Computed properties of Cu2RhPt (P4mm)

Cu2RhPt was built from Ru2RhPt (P4mm; itself made from Pt by substitution) by replacing Ru by Cu.

How was it computed?
The geometry is from PBEsol (420 eV cutoff) under symmetry constraints. Values from the machine-learned potential PET-MAD-S 1.6 follow a separate relaxation.

Computing times, on virtual CPUs of a shared Intel Xeon (Granite Rapids) server
Method | k-points | One run
PBEsol | 15×15×5 | 59 s on 1 CPU
r2SCAN | 15×15×5 | 76 s on 1 CPU
PET-MAD-S 1.6 | n/a | under 1 s on 1 CPU
One run is the wall time to compute the 4-atom cell from scratch, at fixed geometry with those k-points, plus any analysis of its bands, orbitals and charges, which differs between methods.

The plasma energy is the unscreened one, from the bands' slopes on the Fermi surface, which was sampled on a fine grid of its own, and not on the k-mesh. It is not the plasmon's energy, which is shifted by transitions between bands. Among metals that have been measured, Drude fits to optical data mostly come within 10% of such values for simple and noble metals. They are up to about 40% lower for transition metals and their compounds, and lower still for strongly correlated ones. The mean over directions is a root mean square. Spin-orbit coupling can matter with Pt: in tests on metals with 5d elements, it lowered the plasma energy by 5% typically and 17% at most. The resistivity is only the part that phonons cause in a perfect, ordered crystal, by the Boltzmann equation with harmonic phonons and no thermal expansion. In tests, half of 39 compounds measured 1.2 to 2 times PBEsol's, in part from their defects. A third measured more, carbides often several times as much, and a few somewhat less. Spin-orbit coupling is left out, and can matter with Pt: in tests with Ta, W, Re, Ir and Pt, leaving it out put the resistivity 4 to 36% low. The mean over directions is the inverse of the mean conductivity, and is near a polycrystal's value.

Where are the atoms?
The crystal is tetragonal (P4mm). Its primitive cell in extended XYZ format, in Å:
4
Lattice="2.6934 0 0 0 2.6934 0 0 0 7.1" pbc="T T T"
Cu 0 0 6.991
Cu 1.347 1.347 5.4
Rh 0 0 3.646
Pt 1.347 1.347 1.713

What does the calculation predict?
Property | Method and value
Formation energy (eV/atom) | PBEsol gives −0.006, PET-MAD-S 1.6 gives −0.032
Volume per atom (Å³) | PBEsol gives 12.88, PET-MAD-S 1.6 gives 13.12
Resistivity from phonons at 300 K (mean over directions), in μΩ cm | PBEsol gives 13.94
Drude plasma energy (mean over directions), in eV | PBEsol gives 5.50

It has no band gap in PBEsol, and the states at the Fermi level are mainly Rh d and Pt d.

What is known of its stability?
At 0 K, PBEsol finds no imaginary vibration in a supercell of 128 atoms.